Relaxed structures: Ni2In3

One point defect at a time was put into Ni2In3: In vacancy (11-fold site); In vacancy (6-fold site). The perfect cell has 30 atoms. Its lattice was held, and the atoms relaxed.

A neutral In vacancy (11-fold site) in Ni2In3 (P-3m1), 30-atom cell, relaxed in PBEsol (VASP):
{"group": "P31m", "cell": {"a": 7.546, "c": 10.546}, "sites": [["In", "1a", 0, 0, 0.3204], ["In", "2b", "1/3", "2/3", 0.3232], ["In", "2b", "1/3", "2/3", 0.8171], ["In", "3c", 0, 0.3106, 0.9833], ["In", "3c", 0, 0.3385, 0.5052], ["In", "3c", 0, 0.6627, 0.1763], ["In", "3c", 0, 0.7053, 0.6903], ["Ni", "1a", 0, 0, 0.0768], ["Ni", "1a", 0, 0, 0.5588], ["Ni", "2b", "1/3", "2/3", 0.0664], ["Ni", "2b", "1/3", "2/3", 0.5696], ["Ni", "3c", 0, 0.6441, 0.9336], ["Ni", "3c", 0, 0.6684, 0.434]]}

A neutral In vacancy (6-fold site) in Ni2In3 (P-3m1), 30-atom cell, relaxed in PBEsol (VASP):
{"group": "P-31m", "cell": {"a": 7.546, "c": 10.546}, "sites": [["In", "1b", 0, 0, 0.5], ["In", "2c", "1/3", "2/3", 0], ["In", "2d", "1/3", "2/3", 0.5], ["In", "6k", 0, 0.3056, 0.1704], ["In", "6k", 0, 0.3451, 0.6783], ["Ni", "6k", 0, 0.3313, 0.4293], ["Ni", "6k", 0, 0.3419, 0.9279]]}
